Relaxed structures: PdNiGe2

Films of PdNiGe2 with (010) faces were cut to different thicknesses. Each has the bulk's composition, and bare surfaces. Indices refer to the conventional cell of the ordered crystal (P21/m). The in-plane lattice was held at the bulk's, and all atoms relaxed.

PdNiGe2 (P21/m), relaxed in PBE (VASP):
{"group": "P2_1/m", "cell": {"a": 5.609, "b": 3.552, "c": 6.103, "beta": 90.27}, "sites": [["Ge", "2e", 0.2094, 0.75, 0.5807], ["Ge", "2e", 0.329, 0.25, 0.0868], ["Ni", "2e", 0.4933, 0.25, 0.6913], ["Pd", "2e", 0.0021, 0.75, 0.1942]]}

The (010) surface of PdNiGe2 (P21/m), 3.6 Å film, relaxed in PBE (VASP):
8
Lattice="6.1039 0.0007 0 -0.0272 5.6082 0 0 0 14.7786" pbc="T T F"
Ge 3.031 4.145 5.905
Ge -0.006 1.662 6.442
Pd 1.61 0.003 7.384
Ni 1.778 2.809 7.398
Ni 4.299 2.8 7.38
Pd 4.467 5.606 7.395
Ge 6.082 3.947 8.337
Ge 3.046 1.464 8.873

The (010) surface of PdNiGe2 (P21/m), 5.3 Å film, relaxed in PBE (VASP):
12
Lattice="6.1039 0.0007 0 -0.0272 5.6082 0 0 0 16.5571" pbc="T T F"
Pd 4.892 5.542 6.547
Ge 0.342 1.916 6.6
Ge 2.629 4.415 6.587
Ni 4.222 2.747 6.895
Pd 1.204 0.085 8.279
Ge 3.512 1.033 8.279
Ni 1.901 2.825 8.279
Ge 5.674 3.891 8.279
Ni 4.222 2.747 9.662
Ge 0.342 1.916 9.957
Ge 2.629 4.415 9.97
Pd 4.892 5.542 10.01

The (010) surface of PdNiGe2 (P21/m), 7.1 Å film, relaxed in PBE (VASP):
16
Lattice="6.1039 0.0007 0 -0.0272 5.6082 0 0 0 18.3357" pbc="T T F"
Ge 0.329 1.943 6.548
Ge 2.581 4.462 6.504
Pd 4.846 5.561 6.617
Ni 4.196 2.78 6.814
Pd 1.193 0.063 8.192
Ni 1.856 2.853 8.214
Ge 3.528 1.157 8.333
Ge 5.588 3.834 8.332
Ge 0.489 1.775 10.003
Ge 2.549 4.452 10.003
Ni 4.221 2.756 10.121
Pd 4.883 5.546 10.144
Ni 1.881 2.829 11.522
Pd 1.23 0.048 11.719
Ge 3.495 1.147 11.831
Ge 5.747 3.666 11.788
